Relaxed structures: YNi

In YNi, one Y atom in 16 was replaced by La or Dy. All runs used one cell of 32 atoms, in which the atoms and the lattice relaxed.

YNi (Pnma), relaxed in r2SCAN:
{"group": "Pnma", "cell": {"a": 7.185, "b": 4.073, "c": 5.49}, "sites": [["Ni", "4c", 0.0352, 0.75, 0.3818], ["Y", "4c", 0.1802, 0.75, 0.8681]]}

La substituting for Y in YNi (Pnma), 1 in 16, relaxed in r2SCAN:
32
Lattice="-7.1924 0 -5.4991 7.194 0 -5.5012 0.0008 -8.1843 -5.5002" pbc="T T T"
Ni -0.287 -7.161 -13.076
Ni -3.832 -7.161 -11.691
Y 1.288 -5.097 -11.705
Ni 3.349 -7.161 -11.614
Ni -3.315 -5.09 -10.363
Ni 3.842 -5.111 -10.352
Y -1.275 -7.161 -10.285
Y 5.879 -7.161 -10.275
Y -1.297 -3.063 -10.268
La -4.881 -7.161 -8.973
Y 2.297 -7.161 -8.974
Y -4.892 -3.06 -8.98
Y 2.301 -3.079 -8.981
Ni -6.962 -5.104 -8.895
Ni 0.259 -5.108 -8.905
Ni 0.231 -1.035 -8.896
Ni -0.256 -7.161 -7.595
Ni -0.249 -3.068 -7.595
Ni 6.944 -3.071 -7.596
Y -2.271 -5.096 -7.515
Y 4.891 -5.112 -7.525
Y -2.302 -1.026 -7.523
Y 4.922 -1.042 -7.516
Y 1.292 -5.099 -6.249
Ni -3.852 -3.074 -6.161
Ni 3.341 -3.064 -6.162
Y -5.901 -1.039 -6.248
Y 1.287 -1.041 -6.205
Ni -3.315 -1.049 -4.863
Ni 3.842 -1.028 -4.852
Y -1.297 -3.075 -4.768
Ni 0.258 -1.031 -3.404

La substituting for Y in YNi (Pnma), 1 in 16, relaxed in PBEsol:
32
Lattice="-7.0205 0 -5.3938 7.0224 0 -5.3964 0.001 -8.2261 -5.3951" pbc="T T T"
Ni -0.275 -7.198 -12.804
Ni -3.752 -7.198 -11.484
Y 1.259 -5.122 -11.485
Ni 3.259 -7.198 -11.425
Y -1.244 -7.198 -10.087
Y 5.741 -7.198 -10.078
Ni -3.23 -5.123 -10.139
Ni 3.757 -5.138 -10.13
Y -1.266 -3.079 -10.07
La -4.769 -7.198 -8.803
Y 2.246 -7.198 -8.807
Ni -6.786 -5.131 -8.752
Ni 0.258 -5.135 -8.757
Y -4.775 -3.079 -8.809
Y 2.247 -3.09 -8.81
Ni 0.235 -1.038 -8.753
Ni -0.255 -7.198 -7.429
Y -2.222 -5.125 -7.369
Y 4.776 -5.137 -7.38
Ni -0.25 -3.084 -7.428
Ni 6.771 -3.086 -7.43
Y -2.246 -1.032 -7.379
Y 4.799 -1.044 -7.371
Y 1.262 -5.128 -6.129
Ni -3.764 -3.086 -6.061
Ni 3.257 -3.084 -6.062
Y -5.76 -1.042 -6.128
Y 1.258 -1.048 -6.09
Y -1.267 -3.09 -4.675
Ni -3.231 -1.046 -4.744
Ni 3.756 -1.032 -4.735
Ni 0.257 -1.034 -3.362
